PbSnCS (R3m)

The starting structure is that of InSb (F-43m), with Sb replaced by equal parts of C and S and In replaced by equal parts of Pb and Sn in one ordered arrangement.

How was it computed?
The geometry is from PBE+D3(BJ) (VASP, 520 eV cutoff) under symmetry constraints.

Computing times, on virtual CPUs of a shared server
Method | k-points | One run
PBE+D3(BJ) (VASP) | 13×13×13 | 3.7 min on 2 CPUs
r2SCAN+rVV10 (VASP) | 13×13×13 | 6.5 min on 4 CPUs
One run is the wall time to compute the 4-atom cell from scratch, at fixed geometry with those k-points, plus any analysis of its bands, orbitals and charges, which differs between methods.

A machine-learned potential finds that this structure, once disturbed, distorts and gains at least 59 meV per atom. The formation energy's elemental references include diamond-cubic C and the S8 molecule.

Where are the atoms?
Trigonal, R3m (No. 160, hexagonal axes), with a = 3.661 Å, c = 24.213 Å
C 3a (0, 0, 0.8569)
S 3a (0, 0, 0.3932)
Sn 3a (0, 0, 0.5084)
Pb 3a (0, 0, 0.9915)

Sn has 3 C at 2.15 and 1 S at 2.79 Å; Pb has 3 S at 2.68 Å.

What does the calculation predict?
Formation energy (eV/atom): PBE+D3(BJ) gives 0.458
Volume per atom (Å³): PBE+D3(BJ) gives 23.42

It has no band gap in PBE+D3(BJ).

What is known of its stability?
In PBE+D3(BJ) it is unstable against its elements.